Crystal record: Rb2HCl (P4/mmm)

The starting structure is a calculated one from the Open Quantum Materials Database.

How was it computed?
We optimised the atoms and lattice with plane-wave PBEsol in VASP, keeping the symmetry. For comparison we relaxed it with the hybrid HSE06 (VASP) and the machine-learned potential PET-OMAD-S.

Computing times, on virtual CPUs of a shared Intel Xeon server
Method | k-points | One run
PBEsol (VASP) | 6×6×5 | not given
r2SCAN (GPAW) | 6×6×5 | 68 s on 2 CPUs
OFR2 (VASP) | 6×6×5 | not given
Hartree-Fock (VASP) | 4×4×3 | not given
HSE06 (VASP) | 4×4×3 | not given
RPA@r2SCAN (VASP) | n/a | not given
PET-OMAD-S | n/a | under 1 s on 1 CPU
One run is the wall time to compute the 4-atom cell from scratch, at fixed geometry with those k-points, plus any analysis of its bands, orbitals and charges, which differs between methods. Semilocal runs correct the energies, forces and stresses of Hartree-Fock (VASP) and HSE06 (VASP) for a coarse k-mesh, and a single run's time leaves them out. The RPA's time for a cell covers about twenty starts of its program, on the primitive cell and several k-meshes, which count as one run.

The HSE06 k-mesh is coarse, which can put its gap about 0.05 eV off.

What does the calculation predict?
Band gap (eV): PBEsol gives 3.21, HSE06 gives 4.28
Formation energy (eV/atom): PBEsol gives −1.057, HSE06 gives −1.092, PET-OMAD-S gives −1.061
Volume per atom (Å³): PBEsol gives 32.22, HSE06 gives 33.79, PET-OMAD-S gives 32.25
Mean static permittivity: PBEsol gives 11.6
Bulk modulus (GPa): PBEsol gives 15, PET-OMAD-S gives 14
Harmonic-mean electron mass (m_e): PBEsol gives 0.553, HSE06 gives 0.567

In PBEsol the gap is indirect; the valence edge is mainly H s; the conduction edge is mainly Rb s and Cl s. Hartree-Fock typically makes a semiconductor's gap 5.9 eV too wide. Hartree-Fock in the program VASP disagrees on the band gap, giving 9.99 eV.

What is known of its stability?
At 0 K, PBEsol finds no imaginary vibration at the zone centre. The RPA's numerical error is about 5 meV per atom in a crystal with a clear gap and 15 in one without, or at times three times that, so it doesn't resolve smaller differences. In RPA@r2SCAN (VASP), at the PBEsol geometry and so with some strain energy, this crystal's formation energy from the elements is −1.234 eV/atom.

Where are the atoms?
data_Rb2HCl
_symmetry_space_group_name_H-M 'P4/mmm'
_symmetry_Int_Tables_number 123
_cell_length_a 4.501
_cell_length_b 4.501
_cell_length_c 6.363
_cell_angle_alpha 90
_cell_angle_beta 90
_cell_angle_gamma 90
loop_
_atom_site_label
_atom_site_fract_x
_atom_site_fract_y
_atom_site_fract_z
H1 0 0 0.5
Cl1 0.5 0.5 0
Rb1 0 0 0
Rb2 0.5 0.5 0.5